Crystal record: ZnCuO2 (P4mm)

ZnCuO2 was modelled from CdSnO2 (P4mm; itself made from SnO by substitution) by replacing Cd by Zn, then replacing Sn by Cu.

rev-vdW-DF2: plane-wave DFT (VASP), gave the structure

Computing times, on virtual CPUs of a shared server
Method | k-points | One run
rev-vdW-DF2 (VASP) | 10×10×9 | not given
r2SCAN (GPAW) | 10×10×9 | 5.4 min on 2 CPUs
One run is the wall time to compute the 4-atom cell from scratch, at fixed geometry with those k-points, plus any analysis of its bands, orbitals and charges, which differs between methods.

The cell's proportions changed by 38% as it relaxed. A machine-learned potential finds that this structure, once disturbed, distorts and gains at least 171 meV per atom. The density of states is a broadened average over interpolated bands, and can be 20% or more from the value at the Fermi level itself. rev-vdW-DF2: This metal's shear constants change too much with the k-mesh or smearing to give. The Fermi velocity is from interpolated bands, which at times puts it 10 to 20% too low.

The crystal is tetragonal, P4mm (No. 99), with a = 3.869 Å, c = 3.231 Å. Its sites are O 2c (0, 1/2, 0.023); Zn 1b (1/2, 1/2, 0.847); Cu 1a (0, 0, 0.107).

At 0 K, local-orbital LDA in the program SIESTA finds it unstable, with imaginary vibration at the zone centre (down to 228i cm⁻¹).

Property | rev-vdW-DF2
Formation energy (eV/atom) | −0.858
Volume per atom (Å³) | 12.09
Density of states at E_F (states/eV per atom) | 0.23
Mean Fermi velocity (10⁵ m/s) | 5.2

It has no band gap in rev-vdW-DF2, and the states at the Fermi level are mainly Cu d and O p. Local-orbital LDA in the program SIESTA disagrees on the volume per atom, giving 9.83 Å³.